Crystal record: V7Ni6C8 (P6/m)

The starting structure is that of Nb7Ru6B8 (P6/m), with Ru replaced by Ni, Nb replaced by V, and B replaced by C.

VASP relaxed the atoms and the lattice in PBE, with PBE PAW potentials (C, V_pv, Ni_pv), a 520 eV cutoff, Gaussian smearing of 0.1 eV and 4×4×9 k-points along the computed cell's own vectors. The spins are collinear and spin–orbit coupling is left out, so no moment has an orbital part. An atom's moment is the part within a sphere round it, so the atoms' moments needn't add up to the cell's. In a test, such moments on V to Ni lay typically 0.2 to 0.4 μB from measured ordered moments.

Computing times, on virtual CPUs of a shared server
Method | k-points | Work | Runs | Total CPU time
PBE (VASP) | 4×4×9 | 1 cell of 21 atoms, relaxed | 2 | 67 min
A total includes any relaxation, mostly from another method's geometry, and further runs for band edges, spin states, other properties or references, whose cells and meshes can differ.

A machine-learned potential finds that the relaxed structure, once disturbed, distorts and gains about 95 meV per atom or more. The PBE formation energy is against the pure elements, each relaxed by the same method, and has no fitted corrections. In a test on known compounds, such values lay typically 0.05 eV per atom from measured enthalpies, and over 0.18 in one case of ten.

The crystal is hexagonal, P6/m (No. 175), with a = 9.188 Å, c = 2.830 Å. These and the sites are of the conventional cell, and the computed one has 21 atoms.

Element | Site | Position | Spin moment in PBE (μB)
C | 2c | 1/3, 2/3, 0 | 0.00
C | 6k | 0.3027, 0.0789, 1/2 | −0.01
V | 1a | 0, 0, 0 | 1.91
V | 6j | 0.0943, 0.3433, 0 | 0.08
Ni | 6k | 0.5432, 0.1590, 1/2 | 0.00

Property | Method and value
Net spin moment of the 21-atom cell | PBE gives 2.64 μB
Formation energy | PBE gives 0.051 eV/atom
Volume | PBE gives 9.85 Å³ per atom

In PBE the state given has parallel spins, and no gap or one of under 0.1 eV. Its spins started with sizes of 2.5 μB on V and 1.5 μB on Ni. The crystal was relaxed from a start with parallel spins. No other order was tried, so the true one is left open. The relaxation kept the symmetry of the atoms and their starting spins. Any distortions of under 0.02 Å were then averaged out.

As the formation energy is positive, the crystal is unstable against its elements in this method.